Relaxed structures: V2AlC

In V2AlC, one Al atom in 8 was replaced by Li, Mn or As. All runs used one cell of 32 atoms, in which the atoms and the lattice relaxed.

V2AlC (P63/mmc), relaxed in PBEsol:
{"group": "P6_3/mmc", "cell": {"a": 2.88, "c": 13.024}, "sites": [["Al", "2c", "1/3", "2/3", 0.25], ["C", "2a", 0, 0, 0], ["V", "4f", "1/3", "2/3", 0.585]]}

Li substituting for Al in V2AlC (P63/mmc), 1 in 8, relaxed in PBEsol:
{"group": "P-6m2", "cell": {"a": 5.756, "c": 13.079}, "sites": [["Al", "1f", "2/3", "1/3", 0.5], ["Al", "3j", 0.0012, 0.5006, 0], ["Al", "3k", 0.1664, 0.3328, 0.5], ["C", "2h", "1/3", "2/3", 0.2499], ["C", "6n", 0.3337, 0.1669, 0.2503], ["Li", "1a", 0, 0, 0], ["V", "2g", 0, 0, 0.3352], ["V", "2i", "2/3", "1/3", 0.1656], ["V", "6n", 0.1669, 0.3338, 0.1669], ["V", "6n", 0.5003, 0.0006, 0.3355]]}

Li substituting for Al in V2AlC (P63/mmc), 1 in 8, relaxed in r2SCAN:
{"group": "P-6m2", "cell": {"a": 5.77, "c": 13.178}, "sites": [["Al", "1f", "2/3", "1/3", 0.5], ["Al", "3j", 0.0016, 0.5008, 0], ["Al", "3k", 0.1665, 0.333, 0.5], ["C", "2h", "1/3", "2/3", 0.2497], ["C", "6n", 0.3337, 0.1668, 0.2503], ["Li", "1a", 0, 0, 0], ["V", "2g", 0, 0, 0.3357], ["V", "2i", "2/3", "1/3", 0.165], ["V", "6n", 0.1668, 0.3336, 0.1665], ["V", "6n", 0.5003, 0.0006, 0.336]]}

Mn substituting for Al in V2AlC (P63/mmc), 1 in 8, spin-polarized, relaxed in PBEsol:
{"group": "P-6m2", "cell": {"a": 5.743, "c": 13.048}, "sites": [["Al", "1f", "2/3", "1/3", 0.5], ["Al", "3j", 0.0004, 0.5002, 0], ["Al", "3k", 0.1665, 0.3329, 0.5], ["C", "2h", "1/3", "2/3", 0.2502], ["C", "6n", 0.3339, 0.167, 0.2496], ["Mn", "1a", 0, 0, 0], ["V", "2g", 0, 0, 0.3344], ["V", "2i", "2/3", "1/3", 0.1656], ["V", "6n", 0.1666, 0.3331, 0.1649], ["V", "6n", 0.5001, 0.0001, 0.3353]]}

Mn substituting for Al in V2AlC (P63/mmc), 1 in 8, spin-polarized, relaxed in r2SCAN:
{"group": "P-6m2", "cell": {"a": 5.766, "c": 13.184}, "sites": [["Al", "1f", "2/3", "1/3", 0.5], ["Al", "3j", 0.0009, 0.5005, 0], ["Al", "3k", 0.1664, 0.3329, 0.5], ["C", "2h", "1/3", "2/3", 0.2512], ["C", "6n", 0.3337, 0.1669, 0.2503], ["Mn", "1a", 0, 0, 0], ["V", "2g", 0, 0, 0.3355], ["V", "2i", "2/3", "1/3", 0.1656], ["V", "6n", 0.1674, 0.3348, 0.1659], ["V", "6n", 0.5003, 0.0007, 0.3364]]}

As substituting for Al in V2AlC (P63/mmc), 1 in 8, relaxed in PBEsol:
{"group": "P-6m2", "cell": {"a": 5.78, "c": 12.863}, "sites": [["Al", "1f", "2/3", "1/3", 0.5], ["Al", "3j", 0.5024, 0.0048, 0], ["Al", "3k", 0.1669, 0.3338, 0.5], ["As", "1a", 0, 0, 0], ["C", "2h", "1/3", "2/3", 0.2465], ["C", "6n", 0.3326, 0.1663, 0.2487], ["V", "2g", 0, 0, 0.3343], ["V", "2i", "2/3", "1/3", 0.164], ["V", "6n", 0.0011, 0.5006, 0.3335], ["V", "6n", 0.1649, 0.3298, 0.1613]]}

As substituting for Al in V2AlC (P63/mmc), 1 in 8, relaxed in r2SCAN:
{"group": "P-6m2", "cell": {"a": 5.801, "c": 12.942}, "sites": [["Al", "1f", "2/3", "1/3", 0.5], ["Al", "3j", 0.5023, 0.0046, 0], ["Al", "3k", 0.1669, 0.3338, 0.5], ["As", "1a", 0, 0, 0], ["C", "2h", "1/3", "2/3", 0.2468], ["C", "6n", 0.3327, 0.1663, 0.2488], ["V", "2g", 0, 0, 0.3348], ["V", "2i", "2/3", "1/3", 0.1637], ["V", "6n", 0.0011, 0.5006, 0.3339], ["V", "6n", 0.165, 0.33, 0.1611]]}
